Relaxed structures: In3AlP4

In In3AlP4, a fraction x of the In atoms was replaced by Ga. Every composition used one cell of 8 atoms with 3 of these sites, and the atoms and the lattice relaxed.

In3AlP4 (Amm2), relaxed in PBEsol (VASP):
{"group": "Amm2", "cell": {"a": 4.083, "b": 8.166, "c": 11.544}, "sites": [["Al", "2b", 0.5, 0, 0.4997], ["In", "2b", 0.5, 0, 0.0009], ["In", "4d", 0, 0.2488, 0.2499], ["P", "2a", 0, 0, 0.3854], ["P", "2a", 0, 0, 0.8751], ["P", "4e", 0.5, 0.239, 0.6196]]}

In2GaAlP4 (Pm), relaxed in PBEsol (VASP):
{"group": "Pm", "cell": {"a": 6.934, "b": 4.005, "c": 6.951, "beta": 109.39}, "sites": [["Al", "1b", 0.4999, 0.5, 0.5009], ["Ga", "1a", 0, 0, 0.4999], ["In", "1a", 0.4991, 0, 0.9978], ["In", "1b", 0.9997, 0.5, 0.9978], ["P", "1a", 0.3697, 0, 0.6098], ["P", "1a", 0.8805, 0, 0.1415], ["P", "1b", 0.3809, 0.5, 0.1422], ["P", "1b", 0.8701, 0.5, 0.61]]}

In2GaAlP4 (Pm), relaxed in LDA (CP2K):
{"group": "Pm", "cell": {"a": 6.887, "b": 3.978, "c": 6.906, "beta": 109.38}, "sites": [["Al", "1b", 0.4999, 0.5, 0.5009], ["Ga", "1a", 0.0002, 0, 0.5], ["In", "1a", 0.4989, 0, 0.9977], ["In", "1b", 0.9996, 0.5, 0.9976], ["P", "1a", 0.37, 0, 0.6096], ["P", "1a", 0.8805, 0, 0.1416], ["P", "1b", 0.381, 0.5, 0.1429], ["P", "1b", 0.8698, 0.5, 0.6097]]}

InGa2AlP4 (Amm2), relaxed in LDA (CP2K):
{"group": "Amm2", "cell": {"a": 3.898, "b": 7.796, "c": 11.071}, "sites": [["Al", "2b", 0.5, 0, 0.4996], ["Ga", "4d", 0, 0.2497, 0.2498], ["In", "2b", 0.5, 0, 0.0011], ["P", "2a", 0, 0, 0.3749], ["P", "2a", 0, 0, 0.8643], ["P", "4e", 0.5, 0.2391, 0.6302]]}
